Relaxed structures: TiMoS2Te2

In TiMoS2Te2, one Mo atom in 4 was replaced by Sc, In or Sb. All runs used one cell of 24 atoms, in which the atoms and the lattice relaxed.

TiMoS2Te2 (P-6m2), relaxed in r2SCAN+rVV10 (VASP):
{"group": "P-6m2", "cell": {"a": 3.381, "c": 13.389}, "sites": [["Mo", "1d", "1/3", "2/3", 0.5], ["S", "2g", 0, 0, 0.3886], ["Te", "2h", "1/3", "2/3", 0.143], ["Ti", "1a", 0, 0, 0]]}

TiMoS2Te2 (P-6m2), relaxed in rev-vdW-DF2 (Quantum ESPRESSO):
{"group": "P-6m2", "cell": {"a": 3.316, "c": 13.632}, "sites": [["Mo", "1f", "2/3", "1/3", 0.5], ["S", "2g", 0, 0, 0.3884], ["Te", "2i", "2/3", "1/3", 0.1476], ["Ti", "1a", 0, 0, 0]]}

Sc substituting for Mo in TiMoS2Te2 (P-6m2), 1 in 4, relaxed in r2SCAN+rVV10 (VASP):
{"group": "P-6m2", "cell": {"a": 6.92, "c": 13.078}, "sites": [["Mo", "3k", 0.5044, 0.0088, 0.5], ["S", "2h", "1/3", "2/3", 0.3893], ["S", "6n", 0.3514, 0.1757, 0.3859], ["Sc", "1b", 0, 0, 0.5], ["Te", "2g", 0, 0, 0.144], ["Te", "6n", 0.0002, 0.5001, 0.1444], ["Ti", "1c", "1/3", "2/3", 0], ["Ti", "3j", 0.3337, 0.1668, 0]]}

Sc substituting for Mo in TiMoS2Te2 (P-6m2), 1 in 4, relaxed in rev-vdW-DF2 (Quantum ESPRESSO):
{"group": "P-6m2", "cell": {"a": 6.847, "c": 13.049}, "sites": [["Mo", "3k", 0.5035, 0.0069, 0.5], ["S", "2h", "1/3", "2/3", 0.3877], ["S", "6n", 0.3494, 0.1747, 0.3845], ["Sc", "1b", 0, 0, 0.5], ["Te", "2g", 0, 0, 0.1477], ["Te", "6n", 0.0003, 0.5002, 0.1485], ["Ti", "1c", "1/3", "2/3", 0], ["Ti", "3j", 0.334, 0.167, 0]]}

In substituting for Mo in TiMoS2Te2 (P-6m2), 1 in 4, relaxed in r2SCAN+rVV10 (VASP):
{"group": "P-6m2", "cell": {"a": 6.995, "c": 13.068}, "sites": [["In", "1b", 0, 0, 0.5], ["Mo", "3k", 0.5056, 0.0112, 0.5], ["S", "2h", "1/3", "2/3", 0.3902], ["S", "6n", 0.3575, 0.1788, 0.3842], ["Te", "2g", 0, 0, 0.1427], ["Te", "6n", 0.0002, 0.5001, 0.1426], ["Ti", "1c", "1/3", "2/3", 0], ["Ti", "3j", 0.3334, 0.1667, 0]]}

In substituting for Mo in TiMoS2Te2 (P-6m2), 1 in 4, relaxed in rev-vdW-DF2 (Quantum ESPRESSO):
{"group": "P-6m2", "cell": {"a": 6.93, "c": 13.031}, "sites": [["In", "1b", 0, 0, 0.5], ["Mo", "3k", 0.5047, 0.0093, 0.5], ["S", "2h", "1/3", "2/3", 0.3887], ["S", "6n", 0.3577, 0.1789, 0.3824], ["Te", "2g", 0, 0, 0.146], ["Te", "6n", 0.0004, 0.5002, 0.1464], ["Ti", "1c", "1/3", "2/3", 0], ["Ti", "3j", 0.3341, 0.167, 0]]}

Sb substituting for Mo in TiMoS2Te2 (P-6m2), 1 in 4, relaxed in r2SCAN+rVV10 (VASP):
{"group": "P-6m2", "cell": {"a": 7.012, "c": 13.122}, "sites": [["Mo", "3k", 0.5054, 0.0108, 0.5], ["S", "2h", "1/3", "2/3", 0.3909], ["S", "6n", 0.3584, 0.1792, 0.3851], ["Sb", "1b", 0, 0, 0.5], ["Te", "2g", 0, 0, 0.1414], ["Te", "6n", 0.0003, 0.5002, 0.1414], ["Ti", "1c", "1/3", "2/3", 0], ["Ti", "3j", 0.3337, 0.1668, 0]]}

Sb substituting for Mo in TiMoS2Te2 (P-6m2), 1 in 4, relaxed in rev-vdW-DF2 (Quantum ESPRESSO):
{"group": "P-6m2", "cell": {"a": 6.956, "c": 13.082}, "sites": [["Mo", "3k", 0.505, 0.0099, 0.5], ["S", "2h", "1/3", "2/3", 0.3897], ["S", "6n", 0.36, 0.18, 0.3832], ["Sb", "1b", 0, 0, 0.5], ["Te", "2g", 0, 0, 0.1447], ["Te", "6n", 0.0006, 0.5003, 0.1449], ["Ti", "1c", "1/3", "2/3", 0], ["Ti", "3j", 0.3341, 0.1671, 0]]}
